Crystal record: Ti3Zn2CuGa6 (C2/m)

Ti3Zn2CuGa6 was modelled from TiZnGa2 (P4/mmm) by replacing 33.3% of the Zn by Cu in an ordered pattern.

How was it computed?
Structure relaxed by r2SCAN in a DFT program. Relaxed separately: the hybrid HSE06 and PBEsol.

Computing times, on virtual CPUs of a shared AMD EPYC server
Method | k-points | One run
r2SCAN | 7×7×5 | 1.7 min on 1 CPU
PBEsol | 7×7×5 | 84 s on 1 CPU
r2SCAN+D3(BJ)-ATM | 7×7×5 | 65 s on 1 CPU
HSE06 | 7×7×5 | 76 s on 8 CPUs
One run is the wall time to compute the 12-atom cell from scratch, at fixed geometry with those k-points, plus any analysis of its bands, orbitals and charges, which differs between methods.

HSE06 tends to make a metal's bands too wide and its moments too large, so a GGA is often nearer to measurement. The density of states is a broadened average over interpolated bands, and can be 20% or more from the value at the Fermi level itself.

Where are the atoms?
The crystal is monoclinic (C2/m). Its primitive cell in extended XYZ format, in Å:
12
Lattice="3.9152 -0.0017 3.8143 -0.0017 3.9152 3.8143 -3.9184 -3.9184 3.8193" pbc="T T T"
Ti 3.895 3.895 7.628
Ti 0.017 0.017 3.817
Ti -0.003 -0.003 7.632
Cu -1.96 -1.96 3.818
Zn 1.959 1.959 3.837
Zn 1.953 1.953 7.607
Ga -3.882 -1.96 5.692
Ga -0.039 1.955 5.757
Ga -0.002 -1.961 5.725
Ga -1.96 -3.882 5.692
Ga 1.955 -0.039 5.757
Ga -1.961 -0.002 5.725

What is known of its stability?
At 0 K, r2SCAN finds no imaginary vibration at the zone centre. Its r2SCAN energy of mixing from TiZnGa2 and TiCuGa2 in the P4/mmm structure is −10 meV/atom.

What does the calculation predict?
Property | Method and value
Formation energy (eV/atom) | r2SCAN gives −0.420, HSE06 gives −0.421, PBEsol gives −0.435
Volume per atom (Å³) | r2SCAN gives 14.64, HSE06 gives 14.81, PBEsol gives 14.40
Bulk modulus (GPa) | HSE06 gives 119, PBEsol gives 123
Density of states within 0.4 eV of E_F (states/eV per atom) | r2SCAN gives 0.30, HSE06 gives 0.25, PBEsol gives 0.32

It has no band gap in r2SCAN, and the states at the Fermi level are mainly Ti d. It has none in HSE06 either.